Relaxed structures: MgCd5S3Te3

Biaxial strain was applied to MgCd5S3Te3 in the (001) plane. Positive strain is tensile. Indices refer to the conventional cell of the ordered crystal (Pm). The atoms and the rest of the lattice relaxed, so that the only stress is the imposed one.

MgCd5S3Te3 (Pm), relaxed in PBE (GPAW):
{"group": "Pm", "cell": {"a": 7.603, "b": 4.406, "c": 10.736, "beta": 90.73}, "sites": [["Cd", "1a", 0.0094, 0, 0.9831], ["Cd", "1a", 0.3107, 0, 0.6689], ["Cd", "1a", 0.6929, 0, 0.3615], ["Cd", "1b", 0.1403, 0.5, 0.3094], ["Cd", "1b", 0.479, 0.5, 0.0129], ["Mg", "1b", 0.8655, 0.5, 0.6644], ["S", "1a", 0.9901, 0, 0.7423], ["S", "1b", 0.1521, 0.5, 0.0687], ["S", "1b", 0.8464, 0.5, 0.433], ["Te", "1a", 0.326, 0, 0.4068], ["Te", "1a", 0.6769, 0, 0.0981], ["Te", "1b", 0.5108, 0.5, 0.7507]]}

MgCd5S3Te3 (Pm), +1.2% biaxial strain in the (001) plane, relaxed in PBE (GPAW):
{"group": "Pm", "cell": {"a": 7.695, "b": 4.459, "c": 10.636, "beta": 90.71}, "sites": [["Cd", "1a", 0.0104, 0, 0.985], ["Cd", "1a", 0.3107, 0, 0.67], ["Cd", "1a", 0.6929, 0, 0.3616], ["Cd", "1b", 0.1405, 0.5, 0.3122], ["Cd", "1b", 0.4784, 0.5, 0.0139], ["Mg", "1b", 0.8655, 0.5, 0.6656], ["S", "1a", 0.991, 0, 0.7414], ["S", "1b", 0.1528, 0.5, 0.0684], ["S", "1b", 0.8453, 0.5, 0.4321], ["Te", "1a", 0.3267, 0, 0.4051], ["Te", "1a", 0.6762, 0, 0.0959], ["Te", "1b", 0.5097, 0.5, 0.7489]]}

MgCd5S3Te3 (Pm), +2.4% biaxial strain in the (001) plane, relaxed in PBE (GPAW):
{"group": "Pm", "cell": {"a": 7.786, "b": 4.512, "c": 10.54, "beta": 90.69}, "sites": [["Cd", "1a", 0.0112, 0, 0.9867], ["Cd", "1a", 0.3108, 0, 0.671], ["Cd", "1a", 0.693, 0, 0.3617], ["Cd", "1b", 0.1407, 0.5, 0.3147], ["Cd", "1b", 0.4778, 0.5, 0.0148], ["Mg", "1b", 0.8655, 0.5, 0.6668], ["S", "1a", 0.9918, 0, 0.7407], ["S", "1b", 0.1533, 0.5, 0.0681], ["S", "1b", 0.8444, 0.5, 0.4312], ["Te", "1a", 0.3272, 0, 0.4034], ["Te", "1a", 0.6755, 0, 0.0938], ["Te", "1b", 0.5087, 0.5, 0.7471]]}

MgCd5S3Te3 (Pm), +3.6% biaxial strain in the (001) plane, relaxed in PBE (GPAW):
{"group": "Pm", "cell": {"a": 7.877, "b": 4.565, "c": 10.447, "beta": 90.68}, "sites": [["Cd", "1a", 0.0119, 0, 0.9884], ["Cd", "1a", 0.3107, 0, 0.6719], ["Cd", "1a", 0.6933, 0, 0.3618], ["Cd", "1b", 0.141, 0.5, 0.3172], ["Cd", "1b", 0.4771, 0.5, 0.0156], ["Mg", "1b", 0.8656, 0.5, 0.6678], ["S", "1a", 0.9927, 0, 0.74], ["S", "1b", 0.1538, 0.5, 0.0679], ["S", "1b", 0.8439, 0.5, 0.4304], ["Te", "1a", 0.3276, 0, 0.4018], ["Te", "1a", 0.6748, 0, 0.0917], ["Te", "1b", 0.5076, 0.5, 0.7455]]}

MgCd5S3Te3 (Pm), +3.6% biaxial strain in the (001) plane, other dimensions held, relaxed in PBE (GPAW):
{"group": "Pm", "cell": {"a": 7.877, "b": 4.565, "c": 10.736, "beta": 90.76}, "sites": [["Cd", "1a", 0.0108, 0, 0.9868], ["Cd", "1a", 0.3106, 0, 0.6711], ["Cd", "1a", 0.6929, 0, 0.359], ["Cd", "1b", 0.143, 0.5, 0.3154], ["Cd", "1b", 0.4772, 0.5, 0.0135], ["Mg", "1b", 0.8649, 0.5, 0.6649], ["S", "1a", 0.9926, 0, 0.7419], ["S", "1b", 0.154, 0.5, 0.0701], ["S", "1b", 0.8451, 0.5, 0.4307], ["Te", "1a", 0.3275, 0, 0.4054], ["Te", "1a", 0.6746, 0, 0.0932], ["Te", "1b", 0.5068, 0.5, 0.7481]]}
